Relaxed structures: MgBrI

A uniaxial stress strained MgBrI along [11-20]. Positive strain is tensile. The atoms and the rest of the lattice relaxed, so that the only stress is the imposed one.

MgBrI (P3m1), relaxed in PBE+D3(BJ) (VASP):
{"group": "P3m1", "cell": {"a": 3.982, "c": 6.529}, "sites": [["Br", "1b", "1/3", "2/3", 0.2359], ["I", "1c", "2/3", "1/3", 0.7495], ["Mg", "1a", 0, 0, 0.0146]]}

MgBrI (P3m1), -1.6% uniaxial strain along [11-20], relaxed in PBE+D3(BJ) (VASP):
{"group": "Cm", "cell": {"a": 6.926, "b": 3.919, "c": 6.551, "beta": 90.31}, "sites": [["Br", "2a", 0.1659, 0.5, 0.7636], ["I", "2a", 0.3339, 0, 0.2509], ["Mg", "2a", 0.0003, 0, 0.9855]]}

MgBrI (P3m1), -0.8% uniaxial strain along [11-20], relaxed in PBE+D3(BJ) (VASP):
{"group": "Cm", "cell": {"a": 6.912, "b": 3.95, "c": 6.54, "beta": 90.15}, "sites": [["Br", "2a", 0.1663, 0.5, 0.7639], ["I", "2a", 0.3336, 0, 0.2507], ["Mg", "2a", 0.0001, 0, 0.9854]]}

MgBrI (P3m1), +0.8% uniaxial strain along [11-20], relaxed in PBE+D3(BJ) (VASP):
{"group": "Cm", "cell": {"a": 6.883, "b": 4.014, "c": 6.517, "beta": 90.16}, "sites": [["Br", "2a", 0.3329, 0, 0.7643], ["I", "2a", 0.167, 0.5, 0.2503], ["Mg", "2a", 0.0001, 0, 0.9854]]}

MgBrI (P3m1), +1.6% uniaxial strain along [11-20], relaxed in PBE+D3(BJ) (VASP):
{"group": "Cm", "cell": {"a": 6.869, "b": 4.046, "c": 6.505, "beta": 90.31}, "sites": [["Br", "2a", 0.3324, 0, 0.7645], ["I", "2a", 0.1673, 0.5, 0.2501], ["Mg", "2a", 0.0003, 0, 0.9854]]}

MgBrI (P3m1), +1.6% uniaxial strain along [11-20], other dimensions held, relaxed in PBE+D3(BJ) (VASP):
{"group": "Cm", "cell": {"a": 6.898, "b": 4.046, "c": 6.529, "beta": 90.0}, "sites": [["Br", "2a", 0.3333, 0, 0.2345], ["I", "2a", 0.1664, 0.5, 0.751], ["Mg", "2a", 0.0003, 0, 0.0146]]}
